Relaxed structures: Zn5Se4Te

Shear strain was applied to Zn5Se4Te between [110] and [001]. The strain is the decrease of the right angle between them, in hundredths of a radian. Indices refer to the conventional cell of the ordered crystal (I-4m2). On the cubic axes of the simpler crystal in which Se and Te aren't told apart, [001] is of the type <100> and [110] is of the type <100>. Only the atoms relaxed in the strained cells.

Zn5Se4Te (I-4m2), +1.5% shear strain between [110] and [001], relaxed in r2SCAN (VASP):
{"group": "C2", "cell": {"a": 5.768, "b": 5.768, "c": 14.579, "beta": 100.55}, "sites": [["Se", "4c", 0.106, 0.7502, 0.7099], ["Se", "4c", 0.2014, 0.2525, 0.9034], ["Te", "2b", 0, 0.251, 0.5], ["Zn", "2a", 0, 0.0001, 0], ["Zn", "4c", 0.0975, 0.4998, 0.1931], ["Zn", "4c", 0.1925, 0.9969, 0.3874]]}

Zn5Se4Te (I-4m2), +1.5% shear strain between [110] and [001], relaxed in PBEsol (VASP):
{"group": "C2", "cell": {"a": 5.737, "b": 5.737, "c": 14.503, "beta": 100.55}, "sites": [["Se", "4c", 0.1055, 0.7511, 0.7096], ["Se", "4c", 0.2019, 0.2511, 0.9033], ["Te", "2b", 0, 0.2521, 0.5], ["Zn", "2a", 0, 0.9989, 0], ["Zn", "4c", 0.0961, 0.4987, 0.1934], ["Zn", "4c", 0.193, 0.9985, 0.3875]]}

Zn5Se4Te (I-4m2), +3% shear strain between [110] and [001], relaxed in r2SCAN (VASP):
{"group": "C2", "cell": {"a": 5.768, "b": 5.768, "c": 14.538, "beta": 99.72}, "sites": [["Se", "4c", 0.1066, 0.7512, 0.7099], ["Se", "4c", 0.2021, 0.2533, 0.9034], ["Te", "2b", 0, 0.2534, 0.5], ["Zn", "2a", 0, 0.9992, 0], ["Zn", "4c", 0.0966, 0.4982, 0.1931], ["Zn", "4c", 0.1915, 0.996, 0.3874]]}

Zn5Se4Te (I-4m2), +3% shear strain between [110] and [001], relaxed in PBEsol (VASP):
{"group": "C2", "cell": {"a": 5.738, "b": 5.737, "c": 14.462, "beta": 99.72}, "sites": [["Se", "4c", 0.1064, 0.7518, 0.7096], ["Se", "4c", 0.2022, 0.2524, 0.9033], ["Te", "2b", 0, 0.2546, 0.5], ["Zn", "2a", 0, 0.998, 0], ["Zn", "4c", 0.0958, 0.4976, 0.1934], ["Zn", "4c", 0.1915, 0.9969, 0.3875]]}

Zn5Se4Te (I-4m2), +4.5% shear strain between [110] and [001], relaxed in r2SCAN (VASP):
{"group": "C2", "cell": {"a": 5.769, "b": 5.768, "c": 14.497, "beta": 98.89}, "sites": [["Se", "4c", 0.1064, 0.7525, 0.7099], ["Se", "4c", 0.202, 0.254, 0.9034], ["Te", "2b", 0, 0.2556, 0.5], ["Zn", "2a", 0, 0.9974, 0], ["Zn", "4c", 0.0965, 0.4967, 0.1932], ["Zn", "4c", 0.1914, 0.9953, 0.3875]]}

Zn5Se4Te (I-4m2), +4.5% shear strain between [110] and [001], relaxed in PBEsol (VASP):
{"group": "C2", "cell": {"a": 5.739, "b": 5.737, "c": 14.422, "beta": 98.89}, "sites": [["Se", "4c", 0.1071, 0.7527, 0.7096], ["Se", "4c", 0.2023, 0.2537, 0.9033], ["Te", "2b", 0, 0.257, 0.5], ["Zn", "2a", 0, 0.9969, 0], ["Zn", "4c", 0.0957, 0.4963, 0.1934], ["Zn", "4c", 0.1902, 0.9954, 0.3875]]}
